Relaxed structures: ScCu2Zn

The Sc and Zn atoms of ScCu2Zn were arranged in different patterns on the sites that they share. All patterns used one cell of 16 atoms with 8 of these sites, and the atoms and the lattice relaxed.

ScCu2Zn (Fm-3m), relaxed in r2SCAN (VASP):
{"group": "Fm-3m", "cell": {"a": 6.138}, "sites": [["Cu", "8c", 0.25, 0.25, 0.25], ["Sc", "4a", 0, 0, 0], ["Zn", "4b", 0, 0, 0.5]]}

ScCu2Zn (P4/mmm), P4/mmm order with 67% unlike pairs, relaxed in r2SCAN (VASP):
{"group": "P4/mmm", "cell": {"a": 4.062, "c": 3.657}, "sites": [["Cu", "2e", 0, 0.5, 0.5], ["Sc", "1a", 0, 0, 0], ["Zn", "1c", 0.5, 0.5, 0]]}

ScCu2Zn (P4/mmm), P4/mmm order with 67% unlike pairs, relaxed in PBEsol (GPAW):
{"group": "P4/mmm", "cell": {"a": 4.036, "c": 3.622}, "sites": [["Cu", "2e", 0, 0.5, 0.5], ["Sc", "1a", 0, 0, 0], ["Zn", "1c", 0.5, 0.5, 0]]}

ScCu2Zn (Pm-3m), relaxed in PBEsol (GPAW):
{"group": "Pm-3m", "cell": {"a": 6.131}, "sites": [["Cu", "8g", 0.2667, 0.2667, 0.2667], ["Sc", "1a", 0, 0, 0], ["Sc", "3d", 0, 0, 0.5], ["Zn", "1b", 0.5, 0.5, 0.5], ["Zn", "3c", 0, 0.5, 0.5]]}

ScCu2Zn (P4/mmm), P4/mmm order with 33% unlike pairs, relaxed in r2SCAN (VASP):
{"group": "P4/mmm", "cell": {"a": 3.119, "c": 6.069}, "sites": [["Cu", "2h", 0.5, 0.5, 0.2815], ["Sc", "1a", 0, 0, 0], ["Zn", "1b", 0, 0, 0.5]]}

ScCu2Zn (P4/mmm), P4/mmm order with 33% unlike pairs, relaxed in PBEsol (GPAW):
{"group": "P4/mmm", "cell": {"a": 3.107, "c": 5.998}, "sites": [["Cu", "2h", 0.5, 0.5, 0.2788], ["Sc", "1a", 0, 0, 0], ["Zn", "1b", 0, 0, 0.5]]}
